Relaxed structures: W2Si3C5

In W2Si3C5, every W atom was replaced by Ti, Nb or Ta. Each began in the structure of W2Si3C5, and the atoms and the lattice relaxed within its symmetry.

W2Si3C5 (P3m1), relaxed in r2SCAN (our DFT code):
{"group": "P3m1", "cell": {"a": 3.093, "c": 13.718}, "sites": [["C", "1a", 0, 0, 0.5571], ["C", "1a", 0, 0, 0.9643], ["C", "1b", "1/3", "2/3", 0.1481], ["C", "1b", "1/3", "2/3", 0.741], ["C", "1c", "2/3", "1/3", 0.3303], ["Si", "1b", "1/3", "2/3", 0.0081], ["Si", "1b", "1/3", "2/3", 0.5974], ["Si", "1c", "2/3", "1/3", 0.1919], ["W", "1a", 0, 0, 0.4017], ["W", "1a", 0, 0, 0.8101]]}

W2Si3C5 (P3m1), relaxed in OFR2 (VASP):
{"group": "P3m1", "cell": {"a": 3.093, "c": 13.763}, "sites": [["C", "1a", 0, 0, 0.5565], ["C", "1a", 0, 0, 0.964], ["C", "1b", "1/3", "2/3", 0.1481], ["C", "1b", "1/3", "2/3", 0.7408], ["C", "1c", "2/3", "1/3", 0.3301], ["Si", "1b", "1/3", "2/3", 0.0081], ["Si", "1b", "1/3", "2/3", 0.5977], ["Si", "1c", "2/3", "1/3", 0.192], ["W", "1a", 0, 0, 0.4021], ["W", "1a", 0, 0, 0.8106]]}

W2Si3C5 (P3m1), relaxed in HSE06 (our DFT code):
{"group": "P3m1", "cell": {"a": 3.084, "c": 13.696}, "sites": [["C", "1a", 0, 0, 0.5571], ["C", "1a", 0, 0, 0.964], ["C", "1b", "1/3", "2/3", 0.1479], ["C", "1b", "1/3", "2/3", 0.7419], ["C", "1c", "2/3", "1/3", 0.3304], ["Si", "1b", "1/3", "2/3", 0.0081], ["Si", "1b", "1/3", "2/3", 0.5969], ["Si", "1c", "2/3", "1/3", 0.1917], ["W", "1a", 0, 0, 0.4017], ["W", "1a", 0, 0, 0.8104]]}

Ti2Si3C5 (P3m1), relaxed in PBEsol (our DFT code):
{"group": "P3m1", "cell": {"a": 3.166, "c": 13.053}, "sites": [["C", "1a", 0, 0, 0.5588], ["C", "1a", 0, 0, 0.9591], ["C", "1b", "1/3", "2/3", 0.1489], ["C", "1b", "1/3", "2/3", 0.7447], ["C", "1c", "2/3", "1/3", 0.3399], ["Si", "1b", "1/3", "2/3", 0.0019], ["Si", "1b", "1/3", "2/3", 0.6018], ["Si", "1c", "2/3", "1/3", 0.1948], ["Ti", "1a", 0, 0, 0.3993], ["Ti", "1a", 0, 0, 0.8007]]}

Ti2Si3C5 (P3m1), relaxed in OFR2 (VASP):
{"group": "P3m1", "cell": {"a": 3.177, "c": 13.099}, "sites": [["C", "1a", 0, 0, 0.5583], ["C", "1a", 0, 0, 0.959], ["C", "1b", "1/3", "2/3", 0.149], ["C", "1b", "1/3", "2/3", 0.7447], ["C", "1c", "2/3", "1/3", 0.34], ["Si", "1b", "1/3", "2/3", 0.0022], ["Si", "1b", "1/3", "2/3", 0.6018], ["Si", "1c", "2/3", "1/3", 0.1951], ["Ti", "1a", 0, 0, 0.3991], ["Ti", "1a", 0, 0, 0.8007]]}

Ti2Si3C5 (P3m1), relaxed in HSE06 (our DFT code):
{"group": "P3m1", "cell": {"a": 3.169, "c": 13.043}, "sites": [["C", "1a", 0, 0, 0.5583], ["C", "1a", 0, 0, 0.959], ["C", "1b", "1/3", "2/3", 0.149], ["C", "1b", "1/3", "2/3", 0.7451], ["C", "1c", "2/3", "1/3", 0.3401], ["Si", "1b", "1/3", "2/3", 0.0024], ["Si", "1b", "1/3", "2/3", 0.6022], ["Si", "1c", "2/3", "1/3", 0.1948], ["Ti", "1a", 0, 0, 0.3988], ["Ti", "1a", 0, 0, 0.8003]]}

Nb2Si3C5 (P3m1), relaxed in r2SCAN (our DFT code):
{"group": "P3m1", "cell": {"a": 3.185, "c": 13.57}, "sites": [["C", "1a", 0, 0, 0.5628], ["C", "1a", 0, 0, 0.9646], ["C", "1b", "1/3", "2/3", 0.1484], ["C", "1b", "1/3", "2/3", 0.742], ["C", "1c", "2/3", "1/3", 0.3318], ["Nb", "1a", 0, 0, 0.3988], ["Nb", "1a", 0, 0, 0.8053], ["Si", "1b", "1/3", "2/3", 0.0069], ["Si", "1b", "1/3", "2/3", 0.5975], ["Si", "1c", "2/3", "1/3", 0.192]]}

Nb2Si3C5 (P3m1), relaxed in PBEsol (our DFT code):
{"group": "P3m1", "cell": {"a": 3.171, "c": 13.542}, "sites": [["C", "1a", 0, 0, 0.5621], ["C", "1a", 0, 0, 0.9643], ["C", "1b", "1/3", "2/3", 0.1484], ["C", "1b", "1/3", "2/3", 0.7418], ["C", "1c", "2/3", "1/3", 0.3323], ["Nb", "1a", 0, 0, 0.3994], ["Nb", "1a", 0, 0, 0.8059], ["Si", "1b", "1/3", "2/3", 0.0064], ["Si", "1b", "1/3", "2/3", 0.5975], ["Si", "1c", "2/3", "1/3", 0.1918]]}

Nb2Si3C5 (P3m1), relaxed in OFR2 (VASP):
{"group": "P3m1", "cell": {"a": 3.183, "c": 13.589}, "sites": [["C", "1a", 0, 0, 0.5619], ["C", "1a", 0, 0, 0.9643], ["C", "1b", "1/3", "2/3", 0.1485], ["C", "1b", "1/3", "2/3", 0.7419], ["C", "1c", "2/3", "1/3", 0.3322], ["Nb", "1a", 0, 0, 0.3992], ["Nb", "1a", 0, 0, 0.8057], ["Si", "1b", "1/3", "2/3", 0.0067], ["Si", "1b", "1/3", "2/3", 0.5974], ["Si", "1c", "2/3", "1/3", 0.1921]]}

Nb2Si3C5 (P3m1), relaxed in HSE06 (our DFT code):
{"group": "P3m1", "cell": {"a": 3.179, "c": 13.505}, "sites": [["C", "1a", 0, 0, 0.5632], ["C", "1a", 0, 0, 0.9637], ["C", "1b", "1/3", "2/3", 0.1483], ["C", "1b", "1/3", "2/3", 0.7434], ["C", "1c", "2/3", "1/3", 0.3325], ["Nb", "1a", 0, 0, 0.3987], ["Nb", "1a", 0, 0, 0.8048], ["Si", "1b", "1/3", "2/3", 0.0065], ["Si", "1b", "1/3", "2/3", 0.5972], ["Si", "1c", "2/3", "1/3", 0.1918]]}

Ta2Si3C5 (P3m1), relaxed in r2SCAN (our DFT code):
{"group": "P3m1", "cell": {"a": 3.184, "c": 13.547}, "sites": [["C", "1a", 0, 0, 0.5621], ["C", "1a", 0, 0, 0.9639], ["C", "1b", "1/3", "2/3", 0.1486], ["C", "1b", "1/3", "2/3", 0.7425], ["C", "1c", "2/3", "1/3", 0.3323], ["Si", "1b", "1/3", "2/3", 0.007], ["Si", "1b", "1/3", "2/3", 0.5969], ["Si", "1c", "2/3", "1/3", 0.1923], ["Ta", "1a", 0, 0, 0.3991], ["Ta", "1a", 0, 0, 0.8053]]}

Ta2Si3C5 (P3m1), relaxed in PBEsol (our DFT code):
{"group": "P3m1", "cell": {"a": 3.173, "c": 13.53}, "sites": [["C", "1a", 0, 0, 0.5614], ["C", "1a", 0, 0, 0.9639], ["C", "1b", "1/3", "2/3", 0.1487], ["C", "1b", "1/3", "2/3", 0.7421], ["C", "1c", "2/3", "1/3", 0.3326], ["Si", "1b", "1/3", "2/3", 0.0067], ["Si", "1b", "1/3", "2/3", 0.5971], ["Si", "1c", "2/3", "1/3", 0.192], ["Ta", "1a", 0, 0, 0.3995], ["Ta", "1a", 0, 0, 0.8059]]}

Ta2Si3C5 (P3m1), relaxed in OFR2 (VASP):
{"group": "P3m1", "cell": {"a": 3.184, "c": 13.591}, "sites": [["C", "1a", 0, 0, 0.5612], ["C", "1a", 0, 0, 0.964], ["C", "1b", "1/3", "2/3", 0.1487], ["C", "1b", "1/3", "2/3", 0.7421], ["C", "1c", "2/3", "1/3", 0.3323], ["Si", "1b", "1/3", "2/3", 0.0071], ["Si", "1b", "1/3", "2/3", 0.5971], ["Si", "1c", "2/3", "1/3", 0.1922], ["Ta", "1a", 0, 0, 0.3993], ["Ta", "1a", 0, 0, 0.806]]}

Ta2Si3C5 (P3m1), relaxed in HSE06 (our DFT code):
{"group": "P3m1", "cell": {"a": 3.181, "c": 13.517}, "sites": [["C", "1a", 0, 0, 0.5627], ["C", "1a", 0, 0, 0.9636], ["C", "1b", "1/3", "2/3", 0.1484], ["C", "1b", "1/3", "2/3", 0.7433], ["C", "1c", "2/3", "1/3", 0.3324], ["Si", "1b", "1/3", "2/3", 0.0069], ["Si", "1b", "1/3", "2/3", 0.5967], ["Si", "1c", "2/3", "1/3", 0.1919], ["Ta", "1a", 0, 0, 0.399], ["Ta", "1a", 0, 0, 0.8051]]}

Ti2Si3C5 (P3m1), held on the lattice of W2Si3C5, relaxed in r2SCAN (our DFT code):
{"group": "P3m1", "cell": {"a": 3.093, "c": 13.718}, "sites": [["C", "1a", 0, 0, 0.5572], ["C", "1a", 0, 0, 0.9611], ["C", "1b", "1/3", "2/3", 0.1488], ["C", "1b", "1/3", "2/3", 0.7419], ["C", "1c", "2/3", "1/3", 0.3358], ["Si", "1b", "1/3", "2/3", 0.0053], ["Si", "1b", "1/3", "2/3", 0.602], ["Si", "1c", "2/3", "1/3", 0.1946], ["Ti", "1a", 0, 0, 0.3993], ["Ti", "1a", 0, 0, 0.8041]]}

Ti2Si3C5 (P3m1), held on the lattice of W2Si3C5, relaxed in PBEsol (our DFT code):
{"group": "P3m1", "cell": {"a": 3.082, "c": 13.711}, "sites": [["C", "1a", 0, 0, 0.5569], ["C", "1a", 0, 0, 0.9605], ["C", "1b", "1/3", "2/3", 0.1485], ["C", "1b", "1/3", "2/3", 0.742], ["C", "1c", "2/3", "1/3", 0.3359], ["Si", "1b", "1/3", "2/3", 0.0051], ["Si", "1b", "1/3", "2/3", 0.6019], ["Si", "1c", "2/3", "1/3", 0.1947], ["Ti", "1a", 0, 0, 0.3998], ["Ti", "1a", 0, 0, 0.8045]]}

Ti2Si3C5 (P3m1), held on the lattice of W2Si3C5, relaxed in OFR2 (VASP):
{"group": "P3m1", "cell": {"a": 3.093, "c": 13.766}, "sites": [["C", "1a", 0, 0, 0.5567], ["C", "1a", 0, 0, 0.9604], ["C", "1b", "1/3", "2/3", 0.1487], ["C", "1b", "1/3", "2/3", 0.742], ["C", "1c", "2/3", "1/3", 0.3361], ["Si", "1b", "1/3", "2/3", 0.0052], ["Si", "1b", "1/3", "2/3", 0.602], ["Si", "1c", "2/3", "1/3", 0.1949], ["Ti", "1a", 0, 0, 0.3997], ["Ti", "1a", 0, 0, 0.8043]]}

Ti2Si3C5 (P3m1), held on the lattice of W2Si3C5, relaxed in HSE06 (our DFT code):
{"group": "P3m1", "cell": {"a": 3.084, "c": 13.695}, "sites": [["C", "1a", 0, 0, 0.5568], ["C", "1a", 0, 0, 0.9606], ["C", "1b", "1/3", "2/3", 0.1487], ["C", "1b", "1/3", "2/3", 0.7424], ["C", "1c", "2/3", "1/3", 0.3363], ["Si", "1b", "1/3", "2/3", 0.0054], ["Si", "1b", "1/3", "2/3", 0.6021], ["Si", "1c", "2/3", "1/3", 0.1946], ["Ti", "1a", 0, 0, 0.3992], ["Ti", "1a", 0, 0, 0.8039]]}
